Monoclinic RuCo5Ni from first principles

The starting structure is that of Co (Fm-3m), with 1/7 of the Co replaced by Ni and 1/7 of the Co replaced by Ru in one ordered arrangement.

We optimised the atoms and lattice with plane-wave PBE, keeping the symmetry. For comparison we relaxed it with the machine-learned potential SevenNet-l3i5.

Computing times, on virtual CPUs of a shared Intel Xeon (Granite Rapids) server
Method | k-points | One run
PBE | 15×15×5 | 1.9 min on 16 CPUs
SevenNet-l3i5 | n/a | under 1 s on 1 CPU
One run is the wall time to compute the 7-atom cell from scratch, at fixed geometry with those k-points, plus any analysis of its bands, orbitals and charges, which differs between methods.

The density of states is a broadened average over interpolated bands, and can be 20% or more from the value at the Fermi level itself. The spins were started parallel, and another order may lie lower.

Monoclinic, Cm (No. 8), with a = 8.384 Å, b = 2.529 Å, c = 7.543 Å, β = 95.6°
Co 2a (0.997, 0, 0.004), 2a (0.431, 0, 0.709), 2a (0.143, 0, 0.564), 2a (0.857, 0, 0.430), 2a (0.287, 0, 0.150)
Ni 2a (0.570, 0, 0.285)
Ru 2a (0.714, 0, 0.857)

Property | PBE | SevenNet-l3i5
Formation energy (eV/atom) | 0.094 | 0.045
Spin moment per atom (μB) | 1.24 | n/a
Volume per atom (Å³) | 11.37 | 11.14
Bulk modulus (GPa) | n/a | 207
Density of states at E_F (states/eV per atom) | 1.42 | n/a

It has no band gap in PBE, and the states at the Fermi level are mainly Co d.

At 0 K, SevenNet-l3i5 finds no imaginary vibration in a supercell of 28 atoms. In PBE it is unstable against its elements.